Relaxed structures: Ga3PAs2

In Ga3PAs2, one P atom in 6 (site 1 of 2) was replaced by N, Ge or Se. All runs used one cell of 36 atoms, in which the atoms and the lattice relaxed.

N substituting for P (site 1 of 2) in Ga3PAs2 (P3m1), 1 in 6, relaxed in PBEsol (VASP):
{"group": "P31m", "cell": {"a": 6.779, "c": 19.201}, "sites": [["As", "1a", 0, 0, 0.3723], ["As", "2b", "1/3", "2/3", 0.3718], ["As", "3c", 0, 0.3282, 0.717], ["As", "3c", 0, 0.6647, 0.5443], ["As", "3c", 0, 0.6739, 0.0372], ["Ga", "1a", 0, 0, 0.5001], ["Ga", "1a", 0, 0, 0.9821], ["Ga", "2b", "1/3", "2/3", 0.4986], ["Ga", "2b", "1/3", "2/3", 0.9967], ["Ga", "3c", 0, 0.2925, 0.8452], ["Ga", "3c", 0, 0.3336, 0.3265], ["Ga", "3c", 0, 0.6647, 0.6718], ["Ga", "3c", 0, 0.6709, 0.1645], ["N", "1a", 0, 0, 0.8774], ["P", "2b", "1/3", "2/3", 0.8758], ["P", "3c", 0, 0.3357, 0.2041]]}

Ge substituting for P (site 1 of 2) in Ga3PAs2 (P3m1), 1 in 6, spin-polarized, relaxed in PBEsol (VASP):
{"group": "P31m", "cell": {"a": 6.86, "c": 19.372}, "sites": [["As", "1a", 0, 0, 0.3717], ["As", "2b", "1/3", "2/3", 0.3719], ["As", "3c", 0, 0.3358, 0.7113], ["As", "3c", 0, 0.6657, 0.0426], ["As", "3c", 0, 0.6673, 0.5412], ["Ga", "1a", 0, 0, 0.4978], ["Ga", "1a", 0, 0, 0.9996], ["Ga", "2b", "1/3", "2/3", 0.4984], ["Ga", "2b", "1/3", "2/3", 0.9975], ["Ga", "3c", 0, 0.3333, 0.3285], ["Ga", "3c", 0, 0.3383, 0.839], ["Ga", "3c", 0, 0.6652, 0.1688], ["Ga", "3c", 0, 0.6684, 0.668], ["Ge", "1a", 0, 0, 0.8752], ["P", "2b", "1/3", "2/3", 0.8756], ["P", "3c", 0, 0.3323, 0.207]]}

Se substituting for P (site 1 of 2) in Ga3PAs2 (P3m1), 1 in 6, relaxed in PBEsol (VASP):
{"group": "P31m", "cell": {"a": 6.912, "c": 19.315}, "sites": [["As", "1a", 0, 0, 0.3709], ["As", "2b", "1/3", "2/3", 0.3711], ["As", "3c", 0, 0.3334, 0.71], ["As", "3c", 0, 0.6644, 0.0428], ["As", "3c", 0, 0.667, 0.5406], ["Ga", "1a", 0, 0, 0.0058], ["Ga", "1a", 0, 0, 0.4975], ["Ga", "2b", "1/3", "2/3", 0.0003], ["Ga", "2b", "1/3", "2/3", 0.4977], ["Ga", "3c", 0, 0.3333, 0.3285], ["Ga", "3c", 0, 0.3563, 0.8359], ["Ga", "3c", 0, 0.666, 0.6673], ["Ga", "3c", 0, 0.6664, 0.1709], ["P", "2b", "1/3", "2/3", 0.8777], ["P", "3c", 0, 0.3329, 0.2063], ["Se", "1a", 0, 0, 0.8752]]}
